Tetragonal Hg2WO4 from first principles

This crystal was derived from Cd2CrO4 (I4/mmm; itself made from Sr2VO4 by substitution) by replacing Cd by Hg, then replacing Cr by W.

How was it computed?
PBE: plane-wave DFT (VASP), gave the structure

Computing times, on virtual CPUs of a shared server
Method | k-points | One run
PBE (VASP) | 10×10×10 | 51 s on 4 CPUs
r2SCAN (VASP) | 10×10×10 | 6 min on 2 CPUs
One run is the wall time to compute the 7-atom cell from scratch, at fixed geometry with those k-points, plus any analysis of its bands, orbitals and charges, which differs between methods.

A machine-learned potential finds that this structure, once disturbed, distorts and gains at least 216 meV per atom. The density of states is a broadened average over interpolated bands, and can be 20% or more from the value at the Fermi level itself.

What does the calculation predict?
Property | PBE
Formation energy (eV/atom) | −1.098
Volume per atom (Å³) | 15.68
Density of states at E_F (states/eV per atom) | 0.34

It has no band gap in PBE, and the states at the Fermi level are mainly Hg s and O p. The machine-learned potential MACE-MPA-0 has no result, as it relaxes the parent to another structure.

Where are the atoms?
The crystal is tetragonal (I4/mmm). Its primitive cell in JSON:
{"lattice_angstrom": [[0.0, -3.8138, 0.0], [-3.8138, 0.0, 0.0], [1.9069, -1.9069, -7.5471]], "species": ["O", "O", "O", "O", "W", "Hg", "Hg"], "fractional": [[0.8716, 0.1284, 0.2567], [0.1284, 0.8716, 0.7433], [0.0, 0.5, 0.0], [0.5, 0.0, 0.0], [0.0, 0.0, 0.0], [0.692, 0.308, 0.616], [0.308, 0.692, 0.384]]}